Relaxed structures: TlIn4I5

One point defect at a time was put into TlIn4I5: In vacancy (site 1 of 2); In interstitial. The perfect cell has 30 atoms. Its lattice was held, and the atoms relaxed.

TlIn4I5 (Immm), relaxed in r2SCAN+rVV10:
{"group": "Immm", "cell": {"a": 4.876, "b": 6.894, "c": 24.381}, "sites": [["I", "2d", 0, 0.5, 0], ["I", "4j", 0, 0.5, 0.1994], ["I", "4j", 0, 0.5, 0.3986], ["In", "4i", 0, 0, 0.2009], ["In", "4i", 0, 0, 0.4001], ["Tl", "2a", 0, 0, 0]]}

A neutral In vacancy (site 1 of 2) in TlIn4I5 (Immm), 30-atom cell, relaxed in r2SCAN:
29
Lattice="-4.9431 -6.9895 0 9.8862 -6.9895 0 -2.4715 -3.4948 12.357" pbc="T T T"
I -0.004 -10.487 0.022
I 4.947 -10.481 0.022
Tl 4.943 -6.99 0.075
I 0 -3.495 0.128
In 2.472 -10.484 2.526
In 7.359 -10.429 2.5
I 2.408 -6.981 2.476
I 7.478 -6.998 2.476
In 2.528 -3.55 2.5
I -2.472 -6.99 2.552
I 0.02 -10.458 4.886
I 4.923 -10.51 4.886
I 0 -3.495 4.863
In 4.864 -13.96 4.992
In 0.079 -7.008 4.992
In -2.437 -10.563 7.311
In 2.472 -10.484 7.261
In 7.381 -10.406 7.311
I -2.472 -6.99 7.462
I 2.488 -13.955 7.559
I 2.456 -7.014 7.559
I -4.943 -10.484 9.734
I 0.013 -10.508 9.796
I 4.93 -10.46 9.796
In 0 -13.979 9.856
In -4.922 -6.964 9.893
In -0.021 -7.015 9.893
Tl -7.397 -10.491 12.352
Tl -2.489 -10.478 12.352

A neutral In vacancy (site 1 of 2) in TlIn4I5 (Immm), 30-atom cell, relaxed in PBEsol:
29
Lattice="-4.821 -6.8165 0 9.6419 -6.8165 0 -2.4105 -3.4083 12.0581" pbc="T T T"
I 0.008 -10.227 0.011
I 4.813 -10.223 0.011
Tl 4.821 -6.817 0.073
I 0 -3.408 0.102
In 7.177 -10.184 2.434
I 2.356 -6.815 2.425
I 7.286 -6.818 2.425
In 2.465 -3.449 2.434
In 2.41 -10.225 2.456
I -2.41 -6.817 2.491
I 0.011 -10.211 4.774
I 4.81 -10.239 4.774
I 0 -3.408 4.753
In 4.748 -13.622 4.884
In 0.073 -6.827 4.884
In -2.378 -10.291 7.133
In 2.41 -10.225 7.096
In 7.199 -10.159 7.133
I -2.41 -6.817 7.272
I 2.42 -13.611 7.352
I 2.401 -6.838 7.352
I -4.821 -10.225 9.508
In 0 -13.633 9.624
I 0.019 -10.242 9.563
I 4.802 -10.207 9.563
In -4.796 -6.796 9.671
In -0.025 -6.837 9.671
Tl -7.217 -10.229 12.049
Tl -2.425 -10.22 12.049

A neutral In interstitial in TlIn4I5 (Immm), 30-atom cell, relaxed in r2SCAN (doubtful: the cell, or its vacuum, may be too small for this result):
31
Lattice="-4.9431 -6.9895 0 9.8862 -6.9895 0 -2.4715 -3.4948 12.357" pbc="T T T"
Tl 5.002 -13.51 0.017
Tl 4.953 -6.48 0.225
I -0.758 -9.966 0.56
In 1.895 -9.865 2.44
I 2.575 -13.063 2.457
I -2.475 -6.227 2.515
I 2.253 -6.185 2.521
In -2.341 -10.136 3.451
In 7.404 -10.267 3.65
In 4.984 -7.583 4.403
In 0.087 -7.785 4.551
In -4.906 -7.568 4.633
I -0.038 -11.489 5.441
I 5.025 -11.443 5.564
I -0.109 -4.485 5.709
I 2.348 -14.973 6.842
I 2.515 -8.042 6.775
I -2.407 -8.013 7.023
In -2.63 -11.09 7.925
In 2.624 -11.031 7.896
In -2.596 -4.096 8.005
In -0.046 -13.28 8.493
In -0.163 -6.757 9.263
In 5.021 -13.484 9.492
I -4.973 -9.74 9.88
I 0.092 -9.859 10.062
I 4.83 -9.512 10.1
I -2.426 -6.484 11.58
In 0.145 -13.347 11.693
I 3.242 -13.449 12.226
Tl -2.588 -9.889 12.354

A neutral In interstitial in TlIn4I5 (Immm), 30-atom cell, relaxed in PBEsol (doubtful: the cell, or its vacuum, may be too small for this result):
31
Lattice="-4.821 -6.8165 0 9.6419 -6.8165 0 -2.4105 -3.4083 12.0581" pbc="T T T"
Tl 4.888 -13.101 0.014
Tl -0.133 -6.144 0.004
Tl 4.851 -6.258 0.174
I -0.708 -9.635 0.532
I 2.487 -12.808 2.425
I 2.252 -6.047 2.447
I -2.427 -6.048 2.494
In 1.836 -9.619 2.572
In -2.27 -9.808 3.432
In 7.13 -9.846 3.537
In 4.765 -7.48 4.28
In -0.014 -7.498 4.444
In -4.784 -7.492 4.465
I -0.005 -11.217 5.339
I 4.847 -11.188 5.419
I -0.063 -4.362 5.525
I 2.323 -14.65 6.634
I 2.421 -7.877 6.624
I -2.366 -7.806 6.833
In -2.525 -10.923 7.747
In 2.553 -10.918 7.722
In -2.539 -4.12 7.812
In -0.039 -13.054 8.295
In -0.078 -6.54 8.954
In 4.866 -13.115 9.227
I -4.857 -9.514 9.609
I 0.049 -9.67 9.802
I 4.761 -9.334 9.775
I -2.317 -6.233 11.238
In 0.131 -12.92 11.492
I 3.257 -13.057 12.037

A neutral In interstitial in TlIn4I5 (Immm), 30-atom cell, relaxed in r2SCAN+rVV10 (doubtful: the cell, or its vacuum, may be too small for this result):
31
Lattice="-4.8759 -6.8935 0 9.7519 -6.8935 0 -2.438 -3.4468 12.1906" pbc="T T T"
Tl 4.932 -13.341 0.041
Tl 4.868 -6.414 0.238
I -0.767 -9.839 0.491
I 2.53 -12.878 2.436
In 1.865 -9.715 2.471
I -2.391 -6.117 2.466
I 2.197 -6.072 2.488
In -2.34 -9.944 3.413
In 7.286 -10.037 3.491
In 4.861 -7.54 4.311
In 0.039 -7.667 4.503
In -4.82 -7.538 4.54
I -0.046 -11.344 5.366
I 4.946 -11.295 5.442
I -0.077 -4.419 5.635
I 2.328 -14.786 6.71
I 2.493 -7.944 6.682
I -2.395 -7.889 6.939
In -2.592 -10.974 7.847
In 2.603 -10.95 7.788
In -2.574 -4.098 7.874
In -0.038 -13.087 8.401
In -0.09 -6.576 9.21
In 4.944 -13.267 9.36
I -4.94 -9.588 9.736
I 0.126 -9.675 9.886
I 4.773 -9.377 9.975
I -2.39 -6.407 11.473
In 0.136 -13.124 11.577
Tl -2.531 -9.805 12.141
I 3.242 -13.279 12.154
